Relaxed structures: Mn3Ge

Biaxial strain was applied to Mn3Ge in the (001) plane. Positive strain is tensile. The atoms and the rest of the lattice relaxed, so that the only stress is the imposed one.

Mn3Ge (Pm-3m), spin-polarized, relaxed in optB86b-vdW (VASP):
{"group": "Pm-3m", "cell": {"a": 3.624}, "sites": [["Ge", "1a", 0, 0, 0], ["Mn", "3c", 0, 0.5, 0.5]]}

Mn3Ge (Pm-3m), spin-polarized, relaxed in mBEEF (VASP):
{"group": "Pm-3m", "cell": {"a": 3.656}, "sites": [["Ge", "1a", 0, 0, 0], ["Mn", "3c", 0, 0.5, 0.5]]}

Mn3Ge (Pm-3m), spin-polarized, relaxed in HSEsol (our DFT code) (doubtful):
{"group": "Pm-3m", "cell": {"a": 4.007}, "sites": [["Ge", "1a", 0, 0, 0], ["Mn", "3c", 0, 0.5, 0.5]]}

Mn3Ge (Pm-3m), -2% biaxial strain in the (001) plane, spin-polarized, relaxed in r2SCAN (our DFT code):
{"group": "P4/mmm", "cell": {"a": 3.708, "c": 3.848}, "sites": [["Ge", "1a", 0, 0, 0], ["Mn", "1c", 0.5, 0.5, 0], ["Mn", "2e", 0, 0.5, 0.5]]}

Mn3Ge (Pm-3m), -2% biaxial strain in the (001) plane, spin-polarized, relaxed in PBEsol (our DFT code):
{"group": "P4/mmm", "cell": {"a": 3.521, "c": 3.7}, "sites": [["Ge", "1a", 0, 0, 0], ["Mn", "1c", 0.5, 0.5, 0], ["Mn", "2e", 0, 0.5, 0.5]]}

Mn3Ge (Pm-3m), -2% biaxial strain in the (001) plane, spin-polarized, relaxed in optB86b-vdW (VASP):
{"group": "P4/mmm", "cell": {"a": 3.552, "c": 3.738}, "sites": [["Ge", "1a", 0, 0, 0], ["Mn", "1c", 0.5, 0.5, 0], ["Mn", "2e", 0, 0.5, 0.5]]}

Mn3Ge (Pm-3m), -2% biaxial strain in the (001) plane, spin-polarized, relaxed in LAK (VASP) (doubtful):
{"group": "P4/mmm", "cell": {"a": 3.918, "c": 4.082}, "sites": [["Ge", "1a", 0, 0, 0], ["Mn", "1c", 0.5, 0.5, 0], ["Mn", "2e", 0, 0.5, 0.5]]}

Mn3Ge (Pm-3m), -2% biaxial strain in the (001) plane, spin-polarized, relaxed in mBEEF (VASP):
{"group": "P4/mmm", "cell": {"a": 3.583, "c": 3.753}, "sites": [["Ge", "1a", 0, 0, 0], ["Mn", "1c", 0.5, 0.5, 0], ["Mn", "2e", 0, 0.5, 0.5]]}

Mn3Ge (Pm-3m), -2% biaxial strain in the (001) plane, spin-polarized, relaxed in HSEsol (our DFT code) (doubtful):
{"group": "P4/mmm", "cell": {"a": 3.926, "c": 4.074}, "sites": [["Ge", "1a", 0, 0, 0], ["Mn", "1c", 0.5, 0.5, 0], ["Mn", "2e", 0, 0.5, 0.5]]}

Mn3Ge (Pm-3m), -2% biaxial strain in the (001) plane, spin-polarized, relaxed in HSE06 (our DFT code) (doubtful):
{"group": "P4/mmm", "cell": {"a": 3.985, "c": 4.145}, "sites": [["Ge", "1a", 0, 0, 0], ["Mn", "1c", 0.5, 0.5, 0], ["Mn", "2e", 0, 0.5, 0.5]]}

Mn3Ge (Pm-3m), -1% biaxial strain in the (001) plane, spin-polarized, relaxed in r2SCAN (our DFT code):
{"group": "P4/mmm", "cell": {"a": 3.745, "c": 3.816}, "sites": [["Ge", "1a", 0, 0, 0], ["Mn", "1c", 0.5, 0.5, 0], ["Mn", "2e", 0, 0.5, 0.5]]}

Mn3Ge (Pm-3m), -1% biaxial strain in the (001) plane, spin-polarized, relaxed in PBEsol (our DFT code):
{"group": "P4/mmm", "cell": {"a": 3.557, "c": 3.649}, "sites": [["Ge", "1a", 0, 0, 0], ["Mn", "1c", 0.5, 0.5, 0], ["Mn", "2e", 0, 0.5, 0.5]]}

Mn3Ge (Pm-3m), -1% biaxial strain in the (001) plane, spin-polarized, relaxed in optB86b-vdW (VASP):
{"group": "P4/mmm", "cell": {"a": 3.588, "c": 3.684}, "sites": [["Ge", "1a", 0, 0, 0], ["Mn", "1c", 0.5, 0.5, 0], ["Mn", "2e", 0, 0.5, 0.5]]}

Mn3Ge (Pm-3m), -1% biaxial strain in the (001) plane, spin-polarized, relaxed in LAK (VASP) (doubtful):
{"group": "P4/mmm", "cell": {"a": 3.958, "c": 4.046}, "sites": [["Ge", "1a", 0, 0, 0], ["Mn", "1c", 0.5, 0.5, 0], ["Mn", "2e", 0, 0.5, 0.5]]}

Mn3Ge (Pm-3m), -1% biaxial strain in the (001) plane, spin-polarized, relaxed in mBEEF (VASP):
{"group": "P4/mmm", "cell": {"a": 3.619, "c": 3.714}, "sites": [["Ge", "1a", 0, 0, 0], ["Mn", "1c", 0.5, 0.5, 0], ["Mn", "2e", 0, 0.5, 0.5]]}

Mn3Ge (Pm-3m), -1% biaxial strain in the (001) plane, spin-polarized, relaxed in HSEsol (our DFT code) (doubtful):
{"group": "P4/mmm", "cell": {"a": 3.966, "c": 4.038}, "sites": [["Ge", "1a", 0, 0, 0], ["Mn", "1c", 0.5, 0.5, 0], ["Mn", "2e", 0, 0.5, 0.5]]}

Mn3Ge (Pm-3m), -1% biaxial strain in the (001) plane, spin-polarized, relaxed in HSE06 (our DFT code) (doubtful):
{"group": "P4/mmm", "cell": {"a": 4.026, "c": 4.105}, "sites": [["Ge", "1a", 0, 0, 0], ["Mn", "1c", 0.5, 0.5, 0], ["Mn", "2e", 0, 0.5, 0.5]]}

Mn3Ge (Pm-3m), +1% biaxial strain in the (001) plane, spin-polarized, relaxed in r2SCAN (our DFT code):
{"group": "P4/mmm", "cell": {"a": 3.821, "c": 3.75}, "sites": [["Ge", "1a", 0, 0, 0], ["Mn", "1c", 0.5, 0.5, 0], ["Mn", "2e", 0, 0.5, 0.5]]}

Mn3Ge (Pm-3m), +1% biaxial strain in the (001) plane, spin-polarized, relaxed in PBEsol (our DFT code):
{"group": "P4/mmm", "cell": {"a": 3.628, "c": 3.534}, "sites": [["Ge", "1a", 0, 0, 0], ["Mn", "1c", 0.5, 0.5, 0], ["Mn", "2e", 0, 0.5, 0.5]]}

Mn3Ge (Pm-3m), +1% biaxial strain in the (001) plane, spin-polarized, relaxed in optB86b-vdW (VASP):
{"group": "P4/mmm", "cell": {"a": 3.66, "c": 3.562}, "sites": [["Ge", "1a", 0, 0, 0], ["Mn", "1c", 0.5, 0.5, 0], ["Mn", "2e", 0, 0.5, 0.5]]}

Mn3Ge (Pm-3m), +1% biaxial strain in the (001) plane, spin-polarized, relaxed in LAK (VASP):
{"group": "P4/mmm", "cell": {"a": 4.038, "c": 3.929}, "sites": [["Ge", "1a", 0, 0, 0], ["Mn", "1c", 0.5, 0.5, 0], ["Mn", "2e", 0, 0.5, 0.5]]}

Mn3Ge (Pm-3m), +1% biaxial strain in the (001) plane, spin-polarized, relaxed in mBEEF (VASP) (doubtful: the cells may be in different spin or electronic states, so their differences needn't come from the stated change):
{"group": "P4/mmm", "cell": {"a": 3.692, "c": 3.58}, "sites": [["Ge", "1a", 0, 0, 0], ["Mn", "1c", 0.5, 0.5, 0], ["Mn", "2e", 0, 0.5, 0.5]]}

Mn3Ge (Pm-3m), +1% biaxial strain in the (001) plane, spin-polarized, relaxed in HSEsol (our DFT code) (doubtful):
{"group": "P4/mmm", "cell": {"a": 4.046, "c": 3.964}, "sites": [["Ge", "1a", 0, 0, 0], ["Mn", "1c", 0.5, 0.5, 0], ["Mn", "2e", 0, 0.5, 0.5]]}

Mn3Ge (Pm-3m), +1% biaxial strain in the (001) plane, spin-polarized, relaxed in HSE06 (our DFT code) (doubtful):
{"group": "P4/mmm", "cell": {"a": 4.107, "c": 4.03}, "sites": [["Ge", "1a", 0, 0, 0], ["Mn", "1c", 0.5, 0.5, 0], ["Mn", "2e", 0, 0.5, 0.5]]}

Mn3Ge (Pm-3m), +2% biaxial strain in the (001) plane, spin-polarized, relaxed in r2SCAN (our DFT code):
{"group": "P4/mmm", "cell": {"a": 3.859, "c": 3.716}, "sites": [["Ge", "1a", 0, 0, 0], ["Mn", "1c", 0.5, 0.5, 0], ["Mn", "2e", 0, 0.5, 0.5]]}

Mn3Ge (Pm-3m), +2% biaxial strain in the (001) plane, spin-polarized, relaxed in PBEsol (our DFT code):
{"group": "P4/mmm", "cell": {"a": 3.664, "c": 3.474}, "sites": [["Ge", "1a", 0, 0, 0], ["Mn", "1c", 0.5, 0.5, 0], ["Mn", "2e", 0, 0.5, 0.5]]}

Mn3Ge (Pm-3m), +2% biaxial strain in the (001) plane, spin-polarized, relaxed in optB86b-vdW (VASP):
{"group": "P4/mmm", "cell": {"a": 3.697, "c": 3.499}, "sites": [["Ge", "1a", 0, 0, 0], ["Mn", "1c", 0.5, 0.5, 0], ["Mn", "2e", 0, 0.5, 0.5]]}

Mn3Ge (Pm-3m), +2% biaxial strain in the (001) plane, spin-polarized, relaxed in LAK (VASP):
{"group": "P4/mmm", "cell": {"a": 4.078, "c": 3.886}, "sites": [["Ge", "1a", 0, 0, 0], ["Mn", "1c", 0.5, 0.5, 0], ["Mn", "2e", 0, 0.5, 0.5]]}

Mn3Ge (Pm-3m), +2% biaxial strain in the (001) plane, spin-polarized, relaxed in HSEsol (our DFT code) (doubtful):
{"group": "P4/mmm", "cell": {"a": 4.086, "c": 3.92}, "sites": [["Ge", "1a", 0, 0, 0], ["Mn", "1c", 0.5, 0.5, 0], ["Mn", "2e", 0, 0.5, 0.5]]}

Mn3Ge (Pm-3m), +2% biaxial strain in the (001) plane, spin-polarized, relaxed in HSE06 (our DFT code) (doubtful):
{"group": "P4/mmm", "cell": {"a": 4.148, "c": 3.998}, "sites": [["Ge", "1a", 0, 0, 0], ["Mn", "1c", 0.5, 0.5, 0], ["Mn", "2e", 0, 0.5, 0.5]]}

Mn3Ge (Pm-3m), +2% biaxial strain in the (001) plane, spin-polarized, relaxed in LDA (SIESTA):
{"group": "P4/mmm", "cell": {"a": 3.631, "c": 3.444}, "sites": [["Ge", "1a", 0, 0, 0], ["Mn", "1c", 0.5, 0.5, 0], ["Mn", "2e", 0, 0.5, 0.5]]}

Mn3Ge (Pm-3m), +2% biaxial strain in the (001) plane, other dimensions held, spin-polarized, relaxed in r2SCAN (our DFT code):
{"group": "P4/mmm", "cell": {"a": 3.859, "c": 3.783}, "sites": [["Ge", "1a", 0, 0, 0], ["Mn", "1c", 0.5, 0.5, 0], ["Mn", "2e", 0, 0.5, 0.5]]}

Mn3Ge (Pm-3m), +2% biaxial strain in the (001) plane, other dimensions held, spin-polarized, relaxed in PBEsol (our DFT code):
{"group": "P4/mmm", "cell": {"a": 3.664, "c": 3.593}, "sites": [["Ge", "1a", 0, 0, 0], ["Mn", "1c", 0.5, 0.5, 0], ["Mn", "2e", 0, 0.5, 0.5]]}

Mn3Ge (Pm-3m), +2% biaxial strain in the (001) plane, other dimensions held, spin-polarized, relaxed in optB86b-vdW (VASP):
{"group": "P4/mmm", "cell": {"a": 3.697, "c": 3.624}, "sites": [["Ge", "1a", 0, 0, 0], ["Mn", "1c", 0.5, 0.5, 0], ["Mn", "2e", 0, 0.5, 0.5]]}

Mn3Ge (Pm-3m), +2% biaxial strain in the (001) plane, other dimensions held, spin-polarized, relaxed in LAK (VASP) (doubtful):
{"group": "P4/mmm", "cell": {"a": 4.078, "c": 3.998}, "sites": [["Ge", "1a", 0, 0, 0], ["Mn", "1c", 0.5, 0.5, 0], ["Mn", "2e", 0, 0.5, 0.5]]}

Mn3Ge (Pm-3m), +2% biaxial strain in the (001) plane, other dimensions held, spin-polarized, relaxed in mBEEF (VASP) (doubtful: the cells may be in different spin or electronic states, so their differences needn't come from the stated change):
{"group": "P4/mmm", "cell": {"a": 3.729, "c": 3.656}, "sites": [["Ge", "1a", 0, 0, 0], ["Mn", "1c", 0.5, 0.5, 0], ["Mn", "2e", 0, 0.5, 0.5]]}

Mn3Ge (Pm-3m), +2% biaxial strain in the (001) plane, other dimensions held, spin-polarized, relaxed in HSEsol (our DFT code) (doubtful):
{"group": "P4/mmm", "cell": {"a": 4.086, "c": 4.006}, "sites": [["Ge", "1a", 0, 0, 0], ["Mn", "1c", 0.5, 0.5, 0], ["Mn", "2e", 0, 0.5, 0.5]]}

Mn3Ge (Pm-3m), +2% biaxial strain in the (001) plane, other dimensions held, spin-polarized, relaxed in HSE06 (our DFT code) (doubtful):
{"group": "P4/mmm", "cell": {"a": 4.148, "c": 4.067}, "sites": [["Ge", "1a", 0, 0, 0], ["Mn", "1c", 0.5, 0.5, 0], ["Mn", "2e", 0, 0.5, 0.5]]}
